Relaxed structures: Ni3In

Films of Ni3In with (100) faces were cut to different thicknesses. Each has the bulk's composition, and bare surfaces. The in-plane lattice was held at the bulk's, and all atoms relaxed.

The (100) surface of Ni3In (I4/mmm), 3.8 Å film, spin-polarized, relaxed in PBEsol (VASP):
8
Lattice="7.0336 0 0 0 3.766 0 0 0 14.8839" pbc="T T F"
In 0 1.883 6.089
Ni 1.951 0 6.706
Ni 5.082 0 6.706
Ni 3.517 1.883 6.831
Ni 0 0 8.053
Ni 1.566 1.883 8.177
Ni 5.468 1.883 8.177
In 3.517 0 8.795

The (100) surface of Ni3In (I4/mmm), 5.7 Å film, relaxed in PBEsol (VASP):
12
Lattice="7.0336 0 0 0 3.766 0 0 0 16.7678" pbc="T T F"
In 0 1.883 6.292
Ni 3.517 1.883 6.623
Ni 1.742 0 6.658
Ni 5.292 0 6.658
Ni 0 0 8.384
In 3.517 0 8.384
Ni 1.661 1.883 8.384
Ni 5.372 1.883 8.384
Ni 1.742 0 10.109
Ni 5.292 0 10.109
Ni 3.517 1.883 10.145
In 0 1.883 10.476

The (100) surface of Ni3In (I4/mmm), 7.5 Å film, relaxed in PBEsol (VASP):
16
Lattice="7.0336 0 0 0 3.766 0 0 0 18.6516" pbc="T T F"
In 0 1.883 6.27
Ni 1.82 0 6.644
Ni 5.214 0 6.644
Ni 3.517 1.883 6.629
Ni 0 0 8.283
Ni 1.734 1.883 8.291
Ni 5.3 1.883 8.291
In 3.517 0 8.51
In 0 1.883 10.141
Ni 1.783 0 10.361
Ni 5.25 0 10.361
Ni 3.517 1.883 10.369
Ni 0 0 12.023
Ni 1.697 1.883 12.008
Ni 5.336 1.883 12.008
In 3.517 0 12.382
